Relaxed structures: TiBr3

Biaxial strain was applied to a sheet of TiBr3 in its plane. Positive strain is tensile. Only the atoms relaxed in the strained cells.

A sheet of TiBr3, spin-polarized, relaxed in LDA (VASP):
8
Lattice="6.1432 0 0 -3.0716 5.3202 0 0 0 15.9918" pbc="T T F"
Br 2.059 0 6.507
Br -1.03 1.783 6.507
Br 2.042 3.537 6.507
Ti 3.072 1.773 7.996
Ti 0 3.547 7.996
Br 4.084 0 9.485
Br 1.03 1.783 9.485
Br -2.042 3.537 9.485

A sheet of TiBr3, -1.5% biaxial strain in its plane, spin-polarized, relaxed in PBEsol (GPAW):
8
Lattice="6.1699 0 0 -3.085 5.3433 0 0 0 15.9918" pbc="T T F"
Br 2.073 0 6.483
Br -1.037 1.796 6.483
Br 2.048 3.548 6.483
Ti 3.085 1.781 7.996
Ti 0 3.562 7.996
Br 4.097 0 9.509
Br 1.037 1.796 9.509
Br -2.048 3.548 9.509

A sheet of TiBr3, -1.5% biaxial strain in its plane, spin-polarized, relaxed in LDA (VASP):
8
Lattice="6.0512 0 0 -3.0256 5.2405 0 0 0 15.9918" pbc="T T F"
Br 2.01 0 6.491
Br -1.005 1.741 6.491
Br 2.02 3.499 6.491
Ti 3.026 1.747 7.996
Ti 0 3.494 7.996
Br 4.041 0 9.501
Br 1.005 1.741 9.501
Br -2.02 3.499 9.501

A sheet of TiBr3, -0.75% biaxial strain in its plane, spin-polarized, relaxed in PBEsol (GPAW):
8
Lattice="6.2169 0 0 -3.1085 5.384 0 0 0 15.9918" pbc="T T F"
Br 2.1 0 6.49
Br -1.05 1.819 6.49
Br 2.058 3.565 6.49
Ti 3.108 1.795 7.996
Ti 0 3.589 7.996
Br 4.117 0 9.501
Br 1.05 1.819 9.501
Br -2.058 3.565 9.501

A sheet of TiBr3, -0.75% biaxial strain in its plane, spin-polarized, relaxed in LDA (VASP):
8
Lattice="6.0973 0 0 -3.0487 5.2804 0 0 0 15.9918" pbc="T T F"
Br 2.035 0 6.499
Br -1.017 1.762 6.499
Br 2.031 3.518 6.499
Ti 3.049 1.76 7.996
Ti 0 3.52 7.996
Br 4.063 0 9.493
Br 1.017 1.762 9.493
Br -2.031 3.518 9.493

A sheet of TiBr3, +0.75% biaxial strain in its plane, spin-polarized, relaxed in PBEsol (GPAW):
8
Lattice="6.3109 0 0 -3.1554 5.4654 0 0 0 15.9918" pbc="T T F"
Br 2.158 0 6.504
Br -1.079 1.869 6.504
Br 2.076 3.596 6.504
Ti 3.155 1.822 7.996
Ti 0 3.644 7.996
Br 4.152 0 9.488
Br 1.079 1.869 9.488
Br -2.076 3.596 9.488

A sheet of TiBr3, +0.75% biaxial strain in its plane, spin-polarized, relaxed in LDA (VASP):
8
Lattice="6.1895 0 0 -3.0947 5.3602 0 0 0 15.9918" pbc="T T F"
Br 2.086 0 6.514
Br -1.043 1.806 6.514
Br 2.052 3.554 6.514
Ti 3.095 1.787 7.996
Ti 0 3.573 7.996
Br 4.104 0 9.477
Br 1.043 1.806 9.477
Br -2.052 3.554 9.477

A sheet of TiBr3, +1.5% biaxial strain in its plane, spin-polarized, relaxed in PBEsol (GPAW):
8
Lattice="6.3579 0 0 -3.1789 5.5061 0 0 0 15.9918" pbc="T T F"
Br 2.202 0 6.505
Br -1.101 1.907 6.505
Br 2.078 3.599 6.505
Ti 3.179 1.835 7.996
Ti 0 3.671 7.996
Br 4.156 0 9.487
Br 1.101 1.907 9.487
Br -2.078 3.599 9.487

A sheet of TiBr3, +1.5% biaxial strain in its plane, spin-polarized, relaxed in LDA (VASP):
8
Lattice="6.2355 0 0 -3.1178 5.4001 0 0 0 15.9918" pbc="T T F"
Br 2.113 0 6.522
Br -1.057 1.83 6.522
Br 2.061 3.57 6.522
Ti 3.118 1.8 7.996
Ti 0 3.6 7.996
Br 4.122 0 9.47
Br 1.057 1.83 9.47
Br -2.061 3.57 9.47
